Computed properties of Sr2Zn2OSe2F2 (I4/mmm)

Sr2Zn2OSe2F2 was built from Ba2Fe2OSe2F2 (I4/mmm) by replacing Fe by Zn, then replacing Ba by Sr.

How was it computed?
Structure relaxed by r2SCAN in our DFT code. Also run on that structure: the hybrid HSE06 (VASP). Relaxed separately: PBEsol (our DFT code) and the machine-learned potential SevenNet-l3i5.

Computing times, on virtual CPUs of a shared AMD EPYC server
Method | k-points | One run
r2SCAN (our DFT code) | 6×6×6 | 36 s on 1 CPU
PBEsol (our DFT code) | 6×6×6 | 25 s on 1 CPU
r2SCAN+D4 (our DFT code) | 6×6×6 | 27 s on 1 CPU
TASK (VASP) | 6×6×6 | not given
HSE06 (VASP) | 3×3×3 | not given
sX-LDA (VASP) | 3×3×3 | not given
HSE06+BSE (VASP) | 6×6×6 | not given
SevenNet-l3i5 | n/a | under 1 s on 1 CPU
One run is the wall time to compute the 9-atom cell from scratch, at fixed geometry with those k-points, plus any analysis of its bands, orbitals and charges, which differs between methods. The time of a method with +BSE in its name includes its semilocal bands and screening, but not the run whose gap it borrows.

A machine-learned potential finds that this structure, once disturbed, distorts and gains at least 11 meV per atom.

Where are the atoms?
Tetragonal, I4/mmm (No. 139), with a = 4.094 Å, c = 18.701 Å
O 2a (0, 0, 0)
F 4d (0, 1/2, 1/4)
Zn 4c (0, 1/2, 0)
Se 4e (0, 0, 0.4024)
Sr 4e (0, 0, 0.1749)

Sr has 4 F at 2.48 Å; Zn has 2 O at 2.05 and 4 Se at 2.74 Å.

What does the calculation predict?
Band gap (eV): r2SCAN gives 2.75, HSE06 gives 3.40, PBEsol gives 2.05
Formation energy (eV/atom): r2SCAN gives −2.391, PBEsol gives −2.166, SevenNet-l3i5 gives −2.134
Volume per atom (Å³): r2SCAN gives 17.41, PBEsol gives 17.00, SevenNet-l3i5 gives 18.16
Mean static permittivity: r2SCAN gives 23.2, PBEsol gives 27.2
Bulk modulus (GPa): PBEsol gives 72, SevenNet-l3i5 gives 65
Harmonic-mean electron mass (m_e): r2SCAN gives 0.359, PBEsol gives 0.338
Mean electronic permittivity: r2SCAN gives 4.71, PBEsol gives 5.34
Shear modulus (GPa): PBEsol gives 32, SevenNet-l3i5 gives 25
Debye temperature from elasticity (K): PBEsol gives 308, SevenNet-l3i5 gives 279

In r2SCAN the valence edge is mainly Se p; the conduction edge is mainly Zn s. Excitons were added by the Bethe-Salpeter equation (HSE06+BSE, in VASP), on r2SCAN bands moved rigidly to the gap of HSE06. In tests, such excitons' binding energies lay 10 to 90% above those of published calculations. The ions are held still. In a polar crystal their screening weakens the real binding, at times severalfold if it is well under 1 eV. The equation's k-mesh and limited bands can put its refractive index 5% off, or 10% near the absorption edge. HSE06's gap is often 1 to 3 eV too narrow in a wide-gap crystal, and about 1 eV in a thin film, which puts the excitons too low by as much, and an index up to 15% too high. In HSE06+BSE, the lowest direct exciton's binding energy is 0.49 eV and the mean refractive index at 589 nm is 2.36. The binding energy counts from the smallest direct gap, and that exciton is dark or weak.

What is known of its stability?
At 0 K, r2SCAN finds it unstable, with imaginary vibration at the zone centre (down to 34i cm⁻¹).